Relaxed structures: AlIn2Ga3As6

Shear strain was applied to AlIn2Ga3As6 between [001] and [010]. The strain is the decrease of the right angle between them, in hundredths of a radian. Indices refer to the conventional cell of the ordered crystal (Cm). On the hexagonal axes of the simpler crystal in which Al and In aren't told apart, [010] is of the type <11-20>. Only the atoms relaxed in the strained cells.

AlIn2Ga3As6 (Cm), +1.2% shear strain between [001] and [010], relaxed in PBEsol:
12
Lattice="-2.3609 -0.0142 -6.6995 -1.1435 6.1452 -3.3497 7.1189 0.0427 0.001" pbc="T T T"
As -3.41 6.129 -9.971
In 3.578 2.09 -7.531
Ga 0.037 4.137 -7.539
As -2.284 4.192 -6.77
As 1.106 2.066 -6.671
As 1.262 6.154 -6.697
Al 4.755 0.035 -4.186
Ga 1.205 2.026 -4.189
In 4.772 4.127 -4.181
As -1.116 1.932 -3.421
As 2.3 4.096 -3.321
Ga 2.372 0.016 -0.836

AlIn2Ga3As6 (Cm), +2.4% shear strain between [001] and [010], relaxed in PBEsol:
12
Lattice="-2.3609 -0.0283 -6.6995 -1.1066 6.1382 -3.3497 7.1189 0.0854 0.001" pbc="T T T"
As -3.373 6.106 -9.97
In 3.59 2.119 -7.532
Ga 0.062 4.138 -7.54
As -2.259 4.175 -6.77
As 1.118 2.067 -6.671
As 1.299 6.155 -6.697
Al 4.754 0.07 -4.186
Ga 1.217 2.035 -4.189
In 4.798 4.163 -4.181
As -1.103 1.922 -3.421
As 2.325 4.104 -3.322
Ga 2.371 0.032 -0.836

AlIn2Ga3As6 (Cm), +3.6% shear strain between [001] and [010], relaxed in PBEsol:
12
Lattice="-2.3609 -0.0425 -6.6995 -1.0697 6.1311 -3.3497 7.1189 0.1281 0.001" pbc="T T T"
As -3.336 6.084 -9.97
In 3.601 2.15 -7.534
Ga 0.087 4.138 -7.54
As -2.234 4.16 -6.77
As 1.131 2.067 -6.67
As 1.336 6.155 -6.696
Al 4.752 0.106 -4.186
Ga 1.229 2.042 -4.189
In 4.823 4.202 -4.181
As -1.091 1.913 -3.422
As 2.351 4.11 -3.321
Ga 2.372 0.046 -0.835
